Relaxed structures: Ga3AlP3As

One point defect at a time was put into Ga3AlP3As: P vacancy (next to 4 Ga); Ga-on-P antisite (next to 2 Al and 2 Ga). The perfect cell has 32 atoms. Its lattice was held, and the atoms relaxed.

Ga3AlP3As (Pm), relaxed in r2SCAN+SOC:
{"group": "Pm", "cell": {"a": 6.401, "b": 3.885, "c": 6.729, "beta": 90.01}, "sites": [["Al", "1b", 0.489, 0.5, 0.8331], ["As", "1b", 0.8719, 0.5, 0.8342], ["Ga", "1a", 0.004, 0, 0.6597], ["Ga", "1a", 0.5029, 0, 0.3333], ["Ga", "1b", 0.0041, 0.5, 0.1739], ["P", "1a", 0.3735, 0, 0.6639], ["P", "1a", 0.8752, 0, 0.3328], ["P", "1b", 0.3753, 0.5, 0.1692]]}

A neutral P vacancy (next to 4 Ga) in Ga3AlP3As (Pm), 32-atom cell, relaxed in r2SCAN:
31
Lattice="-6.4004 0 -6.7285 6.4016 0 -6.7297 6.401 -7.7706 -0.0006" pbc="T T T"
P 2.401 -1.993 -12.356
Ga 3.246 -3.919 -11.187
P -0.723 0 -11.198
P -4.026 0 -9.074
P 2.389 -3.887 -8.978
Ga 6.406 -3.936 -8.936
Ga 0.005 -3.835 -8.935
Ga -0.011 0 -8.928
P 2.383 0 -8.934
As 5.629 -1.819 -8.017
Al 3.147 -5.859 -7.894
Al 9.59 -5.801 -7.86
Al 3.189 -1.97 -7.859
Al -3.254 -1.912 -7.893
As 5.599 -5.866 -7.639
As -0.802 -1.905 -7.638
Ga -0.004 -5.845 -5.66
Ga 6.397 -1.926 -5.661
P 2.401 -5.777 -5.627
P 8.846 -5.841 -5.595
P 2.445 -1.93 -5.594
Ga 6.457 -5.933 -5.242
Ga 0.056 -1.838 -5.241
Ga 3.246 -3.851 -4.458
P 5.622 -3.825 -4.45
Ga -3.698 0 -4.491
Ga 3.32 0 -4.506
P -0.779 -3.946 -4.45
Ga 0.032 0 -3.013
P 2.388 -3.884 -2.249
As 5.629 -5.951 -1.288

A neutral P vacancy (next to 4 Ga) in Ga3AlP3As (Pm), 32-atom cell, relaxed in PBEsol:
31
Lattice="-6.3833 0 -6.7161 6.3843 0 -6.717 6.3838 -7.7559 -0.0005" pbc="T T T"
P 2.399 -1.995 -12.334
Ga 3.238 -3.915 -11.167
P -0.713 0 -11.174
P -4.03 0 -9.065
P 2.379 -3.878 -8.965
Ga 6.384 -3.928 -8.915
Ga 0 -3.828 -8.915
Ga -0.008 0 -8.908
P 2.379 0 -8.914
As 5.624 -1.795 -8.011
Al 3.133 -5.85 -7.885
Al -3.251 -1.906 -7.885
Al 9.566 -5.789 -7.842
Al 3.182 -1.967 -7.841
As 5.586 -5.855 -7.61
As -0.798 -1.901 -7.609
Ga 0.001 -5.835 -5.652
Ga 6.385 -1.921 -5.653
P 2.398 -5.761 -5.617
P 8.816 -5.834 -5.58
P 2.433 -1.922 -5.58
Ga 6.432 -5.935 -5.216
Ga 0.048 -1.821 -5.215
Ga 3.237 -3.841 -4.45
Ga -3.678 0 -4.483
Ga 3.318 0 -4.498
P -0.776 -3.938 -4.442
P 5.608 -3.818 -4.443
Ga 0.021 0 -3.041
P 2.378 -3.878 -2.248
As 5.624 -5.961 -1.295

A neutral P vacancy (next to 4 Ga) in Ga3AlP3As (Pm), 32-atom cell, relaxed in r2SCAN+SOC:
31
Lattice="-6.4001 0 -6.7282 6.4013 0 -6.7294 6.4007 -7.7702 -0.0006" pbc="T T T"
P 2.401 -1.993 -12.355
Ga 3.246 -3.919 -11.186
P -0.724 0 -11.197
P -4.025 0 -9.073
P 2.389 -3.887 -8.978
Ga 6.406 -3.936 -8.935
Ga 0.006 -3.835 -8.934
Ga -0.011 0 -8.927
P 2.383 0 -8.933
As 5.629 -1.819 -8.017
Al 3.147 -5.858 -7.893
Al 9.59 -5.8 -7.86
Al 3.189 -1.97 -7.859
Al -3.254 -1.912 -7.893
As 5.599 -5.865 -7.638
As -0.802 -1.905 -7.637
Ga -0.004 -5.845 -5.66
Ga 6.397 -1.925 -5.661
P 2.4 -5.777 -5.626
P 8.846 -5.84 -5.595
P 2.445 -1.93 -5.594
Ga 6.457 -5.931 -5.241
Ga 0.057 -1.839 -5.241
Ga 3.245 -3.851 -4.457
Ga -3.698 0 -4.49
Ga 3.319 0 -4.505
P -0.779 -3.946 -4.449
P 5.621 -3.824 -4.45
Ga 0.033 0 -3.015
P 2.388 -3.884 -2.249
As 5.629 -5.951 -1.288

A neutral Ga-on-P antisite (next to 2 Al and 2 Ga) in Ga3AlP3As (Pm), 32-atom cell, relaxed in r2SCAN:
32
Lattice="-6.4004 0 -6.7285 6.4016 0 -6.7297 6.401 -7.7706 -0.0006" pbc="T T T"
P 2.4 -1.945 -12.358
Ga 3.23 -3.825 -11.19
P -0.871 0 -11.25
Ga -0.031 0 -9.057
Ga 2.323 0 -9.108
Ga 6.429 -3.935 -9.039
Ga 0.028 -3.835 -9.038
P 2.388 -3.735 -8.976
P -4.018 0 -8.977
Al 3.085 -5.766 -7.872
As 5.517 -5.827 -7.856
Al -3.316 -2.005 -7.872
As 5.652 -1.955 -7.854
As -0.884 -1.943 -7.856
Al 9.649 -5.864 -7.673
Al 3.248 -1.907 -7.673
P 2.4 -5.825 -5.629
Ga 6.427 -5.816 -5.598
Ga 0.026 -1.955 -5.598
Ga 0.036 -5.847 -5.546
P 8.791 -5.791 -5.503
P 2.39 -1.979 -5.503
Ga 6.437 -1.923 -5.547
Ga -3.132 0 -4.551
P -0.763 0 -4.558
P -0.796 -3.884 -4.505
Ga 3.23 -3.946 -4.461
P 5.605 -3.886 -4.506
Ga 3.179 0 -4.468
Ga 0.029 0 -2.346
P 2.388 -4.036 -2.247
As 5.652 -5.816 -1.125

A neutral Ga-on-P antisite (next to 2 Al and 2 Ga) in Ga3AlP3As (Pm), 32-atom cell, relaxed in PBEsol:
32
Lattice="-6.3833 0 -6.7161 6.3843 0 -6.717 6.3838 -7.7559 -0.0005" pbc="T T T"
P 2.395 -1.94 -12.33
Ga 3.224 -3.815 -11.166
P -0.872 0 -11.229
Ga 2.316 0 -9.098
Ga 6.415 -3.932 -9.026
Ga 0.031 -3.824 -9.025
P 2.384 -3.713 -8.96
P -4.004 0 -8.96
Ga -0.038 0 -9.04
Al 3.06 -5.745 -7.86
Al -3.323 -2.011 -7.859
As 5.496 -5.816 -7.84
As 5.643 -1.953 -7.839
As -0.888 -1.939 -7.839
Al 9.617 -5.873 -7.659
Al 3.234 -1.883 -7.659
P 2.395 -5.816 -5.613
Ga 6.413 -5.802 -5.589
Ga 0.029 -1.954 -5.588
Ga 0.037 -5.838 -5.532
P 8.769 -5.776 -5.485
P 2.385 -1.98 -5.484
Ga 6.421 -1.918 -5.533
Ga -3.112 0 -4.551
P -0.754 0 -4.554
P -0.793 -3.877 -4.499
P 5.591 -3.878 -4.5
Ga 3.165 0 -4.46
Ga 3.224 -3.941 -4.449
Ga 0.031 0 -2.345
P 2.383 -4.043 -2.243
As 5.643 -5.803 -1.122

A neutral Ga-on-P antisite (next to 2 Al and 2 Ga) in Ga3AlP3As (Pm), 32-atom cell, relaxed in r2SCAN+SOC:
32
Lattice="-6.4001 0 -6.7282 6.4013 0 -6.7294 6.4007 -7.7702 -0.0006" pbc="T T T"
P 2.4 -1.945 -12.356
Ga 3.23 -3.826 -11.191
P -0.873 0 -11.247
Ga -0.031 0 -9.055
Ga 2.321 0 -9.108
Ga 6.429 -3.935 -9.037
Ga 0.028 -3.835 -9.036
P 2.388 -3.735 -8.977
P -4.018 0 -8.978
Al 3.084 -5.766 -7.872
As 5.515 -5.827 -7.855
Al -3.317 -2.004 -7.871
As 5.653 -1.955 -7.851
As -0.886 -1.944 -7.854
Al 9.65 -5.862 -7.677
Al 3.249 -1.908 -7.676
P 2.399 -5.825 -5.628
Ga 6.428 -5.815 -5.597
Ga 0.027 -1.955 -5.597
Ga 0.037 -5.848 -5.543
P 8.791 -5.791 -5.507
P 2.39 -1.979 -5.506
Ga 6.438 -1.923 -5.543
Ga -3.129 0 -4.553
P -0.761 0 -4.558
P -0.796 -3.884 -4.504
Ga 3.23 -3.945 -4.462
P 5.604 -3.886 -4.504
Ga 3.178 0 -4.47
Ga 0.029 0 -2.345
P 2.387 -4.035 -2.248
As 5.653 -5.815 -1.123
